Relaxed structures: Ni8SnAs2

Films of Ni8SnAs2 were cut with (001) or (100) faces. Each has the bulk's composition, and bare surfaces. Indices refer to the conventional cell of the ordered crystal (P-1). The in-plane lattice was held at the bulk's, and all atoms relaxed.

Ni8SnAs2 (P-1), relaxed in PBEsol:
{"group": "P-1", "cell": {"a": 4.43, "b": 5.023, "c": 6.742, "alpha": 107.92, "beta": 106.55, "gamma": 98.0}, "sites": [["As", "2i", 0.2978, 0.36, 0.6824], ["Ni", "2i", 0.1939, 0.951, 0.3816], ["Ni", "2i", 0.2037, 0.4594, 0.3603], ["Ni", "2i", 0.2717, 0.6057, 0.0253], ["Ni", "2i", 0.3724, 0.8732, 0.7574], ["Sn", "1a", 0, 0, 0]]}

The (001) surface of Ni8SnAs2 (P-1), 12.0 Å film, relaxed in r2SCAN:
22
Lattice="4.464 0.0066 0 -0.6936 4.9887 0 0 0 23.6039" pbc="T T F"
Ni 1.909 1.182 6.735
As -0.52 4.692 6.654
Ni 1.825 3.75 6.801
Ni 4.119 2.436 7.32
Ni 3.419 0.375 8.582
Sn 1.892 2.359 8.87
Ni 0.51 4.456 8.873
Ni -0.324 2.335 10.244
As 3.648 4.918 10.663
Ni 2.056 0.934 10.988
Ni 1.78 3.532 11.107
Ni -0.433 3.591 12.497
Ni -0.016 1.2 12.616
As 2.163 2.212 12.941
Ni 1.671 4.789 13.36
Ni 0.838 2.668 14.731
Sn -0.545 4.764 14.734
Ni 3.086 1.766 15.022
Ni 1.692 4.694 16.284
Ni 3.986 3.38 16.803
Ni 0.132 0.953 16.869
As 1.867 2.431 16.95

The (001) surface of Ni8SnAs2 (P-1), 12.0 Å film, relaxed in PBEsol:
22
Lattice="4.4296 -0.0017 0 -0.6975 4.974 0 0 0 23.6039" pbc="T T F"
Ni 1.931 1.2 6.727
As -0.504 4.71 6.657
Ni 1.825 3.749 6.804
Ni -0.324 2.436 7.3
Ni 3.413 0.394 8.578
Sn 1.879 2.357 8.873
Ni 0.512 4.449 8.873
Ni -0.326 2.337 10.257
As 3.608 4.897 10.657
Ni 2.042 0.931 10.991
Ni 1.756 3.514 11.113
Ni -0.433 3.584 12.491
Ni -0.021 1.193 12.613
As 2.145 2.2 12.947
Ni 1.65 4.761 13.347
Ni 0.812 2.649 14.731
Sn -0.555 4.741 14.731
Ni 3.038 1.728 15.026
Ni 1.648 4.662 16.304
Ni 3.929 3.347 16.8
Ni 0.09 0.924 16.877
As 1.827 2.388 16.947

The (100) surface of Ni8SnAs2 (P-1), 8.2 Å film, relaxed in r2SCAN:
22
Lattice="5.0367 -0.0116 0 -2.0981 6.4372 0 0 0 20.18" pbc="T T F"
As 0.718 5.258 6.41
Ni -1.644 5.679 6.677
Ni 3.501 0.9 6.924
Ni -0.547 3.586 7.462
Sn 0.909 1.554 7.66
Ni 2.038 3.877 7.667
Ni 0.003 5.844 8.691
Ni 3.112 1.96 8.943
Ni 2.456 6.074 8.895
As 3.585 4.161 9.523
Ni 0.803 3.48 9.767
Ni 1.035 1.1 10.413
As 3.289 0.407 10.657
Ni 3.763 2.608 11.237
Ni 2.32 4.931 11.285
Ni -0.263 5.173 11.489
Ni -0.2 0.703 12.513
Sn 0.929 3.026 12.52
Ni 2.384 0.994 12.718
Ni 3.373 3.668 13.256
Ni 1.383 5.338 13.503
As -0.979 5.759 13.77

The (100) surface of Ni8SnAs2 (P-1), 8.2 Å film, relaxed in PBEsol:
22
Lattice="5.0227 0.0013 0 -2.0758 6.4137 0 0 0 20.18" pbc="T T F"
As 0.729 5.255 6.431
Ni -1.625 5.652 6.696
Ni 3.523 0.914 6.931
Ni -0.527 3.564 7.465
Sn 0.938 1.547 7.659
Ni 2.045 3.872 7.685
Ni 0.031 5.82 8.709
Ni 3.127 1.958 8.949
Ni 2.475 6.075 8.903
As 3.589 4.159 9.519
Ni 0.815 3.471 9.774
Ni 1.029 1.101 10.406
As 3.277 0.414 10.661
Ni 3.739 2.615 11.231
Ni 2.316 4.912 11.277
Ni -0.263 5.166 11.471
Ni -0.201 0.7 12.495
Sn 0.906 3.025 12.521
Ni 2.371 1.008 12.715
Ni 3.344 3.659 13.249
Ni 1.393 5.334 13.484
As -0.961 5.73 13.749
